Relaxed structures: Ta2Si

In Ta2Si, one Si atom in 8 was replaced by Li, Zn or In. All runs used one cell of 24 atoms, in which the atoms and the lattice relaxed.

Ta2Si (I4/mcm), relaxed in BEEF-vdW (VASP):
{"group": "I4/mcm", "cell": {"a": 6.192, "c": 5.077}, "sites": [["Si", "4a", 0, 0, 0.25], ["Ta", "8h", 0.1633, 0.3367, 0.5]]}

Li substituting for Si in Ta2Si (I4/mcm), 1 in 8, relaxed in r2SCAN (our DFT code):
{"group": "I422", "cell": {"a": 8.738, "c": 10.04}, "sites": [["Li", "2b", 0, 0, 0.5], ["Si", "2a", 0, 0, 0], ["Si", "4c", 0, 0.5, 0], ["Si", "4d", 0, 0.5, 0.25], ["Si", "4e", 0, 0, 0.2573], ["Ta", "16k", 0.0871, 0.2498, 0.8745], ["Ta", "16k", 0.0887, 0.2501, 0.3766]]}

Li substituting for Si in Ta2Si (I4/mcm), 1 in 8, relaxed in PBEsol (GPAW):
{"group": "I422", "cell": {"a": 8.7, "c": 10.032}, "sites": [["Li", "2b", 0, 0, 0.5], ["Si", "2a", 0, 0, 0], ["Si", "4c", 0, 0.5, 0], ["Si", "4d", 0, 0.5, 0.25], ["Si", "4e", 0, 0, 0.2575], ["Ta", "16k", 0.0875, 0.2497, 0.8743], ["Ta", "16k", 0.0893, 0.25, 0.3769]]}

Li substituting for Si in Ta2Si (I4/mcm), 1 in 8, relaxed in BEEF-vdW (VASP):
{"group": "I422", "cell": {"a": 8.771, "c": 10.095}, "sites": [["Li", "2b", 0, 0, 0.5], ["Si", "2a", 0, 0, 0], ["Si", "4c", 0, 0.5, 0], ["Si", "4d", 0, 0.5, 0.25], ["Si", "4e", 0, 0, 0.2575], ["Ta", "16k", 0.0871, 0.2497, 0.8744], ["Ta", "16k", 0.0889, 0.25, 0.3768]]}

Li substituting for Si in Ta2Si (I4/mcm), 1 in 8, relaxed in r2SCAN+SOC (our DFT code):
{"group": "I422", "cell": {"a": 8.737, "c": 10.034}, "sites": [["Li", "2b", 0, 0, 0.5], ["Si", "2a", 0, 0, 0], ["Si", "4c", 0, 0.5, 0], ["Si", "4d", 0, 0.5, 0.25], ["Si", "4e", 0, 0, 0.2575], ["Ta", "16k", 0.0871, 0.2498, 0.8745], ["Ta", "16k", 0.0889, 0.2503, 0.3766]]}

Zn substituting for Si in Ta2Si (I4/mcm), 1 in 8, relaxed in r2SCAN (our DFT code):
{"group": "I422", "cell": {"a": 8.741, "c": 10.093}, "sites": [["Si", "2a", 0, 0, 0], ["Si", "4c", 0, 0.5, 0], ["Si", "4d", 0, 0.5, 0.25], ["Si", "4e", 0, 0, 0.2524], ["Ta", "16k", 0.087, 0.2505, 0.8747], ["Ta", "16k", 0.0882, 0.2521, 0.3744], ["Zn", "2b", 0, 0, 0.5]]}

Zn substituting for Si in Ta2Si (I4/mcm), 1 in 8, relaxed in PBEsol (GPAW):
{"group": "I422", "cell": {"a": 8.705, "c": 10.081}, "sites": [["Si", "2a", 0, 0, 0], ["Si", "4c", 0, 0.5, 0], ["Si", "4d", 0, 0.5, 0.25], ["Si", "4e", 0, 0, 0.2526], ["Ta", "16k", 0.0875, 0.2504, 0.8747], ["Ta", "16k", 0.0888, 0.2518, 0.3746], ["Zn", "2b", 0, 0, 0.5]]}

Zn substituting for Si in Ta2Si (I4/mcm), 1 in 8, relaxed in BEEF-vdW (VASP):
{"group": "I422", "cell": {"a": 8.779, "c": 10.151}, "sites": [["Si", "2a", 0, 0, 0], ["Si", "4c", 0, 0.5, 0], ["Si", "4d", 0, 0.5, 0.25], ["Si", "4e", 0, 0, 0.2521], ["Ta", "16k", 0.0871, 0.2506, 0.8748], ["Ta", "16k", 0.0885, 0.2525, 0.3742], ["Zn", "2b", 0, 0, 0.5]]}

Zn substituting for Si in Ta2Si (I4/mcm), 1 in 8, relaxed in r2SCAN+SOC (our DFT code):
{"group": "I422", "cell": {"a": 8.744, "c": 10.08}, "sites": [["Si", "2a", 0, 0, 0], ["Si", "4c", 0, 0.5, 0], ["Si", "4d", 0, 0.5, 0.25], ["Si", "4e", 0, 0, 0.2527], ["Ta", "16k", 0.0871, 0.2506, 0.8747], ["Ta", "16k", 0.0884, 0.2522, 0.3745], ["Zn", "2b", 0, 0, 0.5]]}

In substituting for Si in Ta2Si (I4/mcm), 1 in 8, relaxed in r2SCAN (our DFT code):
{"group": "I422", "cell": {"a": 8.787, "c": 10.204}, "sites": [["In", "2b", 0, 0, 0.5], ["Si", "2a", 0, 0, 0], ["Si", "4c", 0, 0.5, 0], ["Si", "4d", 0, 0.5, 0.25], ["Si", "4e", 0, 0, 0.2451], ["Ta", "16k", 0.0865, 0.2526, 0.8755], ["Ta", "16k", 0.0901, 0.2587, 0.3703]]}

In substituting for Si in Ta2Si (I4/mcm), 1 in 8, relaxed in PBEsol (GPAW):
{"group": "I422", "cell": {"a": 8.749, "c": 10.188}, "sites": [["In", "2b", 0, 0, 0.5], ["Si", "2a", 0, 0, 0], ["Si", "4c", 0, 0.5, 0], ["Si", "4d", 0, 0.5, 0.25], ["Si", "4e", 0, 0, 0.2455], ["Ta", "16k", 0.0871, 0.2523, 0.8754], ["Ta", "16k", 0.0907, 0.2582, 0.3703]]}

In substituting for Si in Ta2Si (I4/mcm), 1 in 8, relaxed in BEEF-vdW (VASP):
{"group": "I422", "cell": {"a": 8.826, "c": 10.259}, "sites": [["In", "2b", 0, 0, 0.5], ["Si", "2a", 0, 0, 0], ["Si", "4c", 0, 0.5, 0], ["Si", "4d", 0, 0.5, 0.25], ["Si", "4e", 0, 0, 0.245], ["Ta", "16k", 0.0867, 0.2525, 0.8755], ["Ta", "16k", 0.0905, 0.2589, 0.3701]]}

In substituting for Si in Ta2Si (I4/mcm), 1 in 8, relaxed in r2SCAN+SOC (our DFT code):
{"group": "I422", "cell": {"a": 8.787, "c": 10.195}, "sites": [["In", "2b", 0, 0, 0.5], ["Si", "2a", 0, 0, 0], ["Si", "4c", 0, 0.5, 0], ["Si", "4d", 0, 0.5, 0.25], ["Si", "4e", 0, 0, 0.2453], ["Ta", "16k", 0.0867, 0.2527, 0.8755], ["Ta", "16k", 0.0901, 0.2587, 0.3703]]}
